Relaxed structures: BaEuTi2O6

The amount of N in BaEuTi2O6 was varied, by putting it in place of one O atom (site 1 of 2) in cells of 20 and 10 atoms. In each cell the atoms and the lattice relaxed.

N substituting for O (site 1 of 2) in BaEuTi2O6 (P4/mmm), 8.33% N, spin-polarized, relaxed in PBEsol (VASP):
{"group": "Imm2", "cell": {"a": 7.772, "b": 7.955, "c": 7.966}, "sites": [["Ba", "4c", 0.2486, 0.5, 0.7478], ["Eu", "4c", 0.2468, 0.5, 0.2184], ["N", "2a", 0, 0, 0.9922], ["O", "2a", 0, 0, 0.5199], ["O", "2b", 0, 0.5, 0.0257], ["O", "2b", 0, 0.5, 0.4937], ["O", "4d", 0, 0.2513, 0.7536], ["O", "4d", 0, 0.2537, 0.2594], ["O", "8e", 0.2484, 0.2383, 0.513], ["Ti", "4d", 0, 0.2377, 0.988], ["Ti", "4d", 0, 0.2535, 0.491]]}

N substituting for O (site 1 of 2) in BaEuTi2O6 (P4/mmm), 16.7% N, spin-polarized, relaxed in PBEsol (VASP):
10
Lattice="0 0 3.8729 5.6396 0.0706 0 0.0706 5.6396 0" pbc="T T T"
Ba 5.633 0.077 0
O 0.208 2.834 0
Eu 2.685 3.025 0
O 2.876 5.502 0
Ti 2.827 0.154 1.936
O 1.392 1.336 1.936
N 4.112 1.598 1.936
Ti 5.556 2.883 1.936
O 1.673 4.037 1.936
O 4.374 4.319 1.936
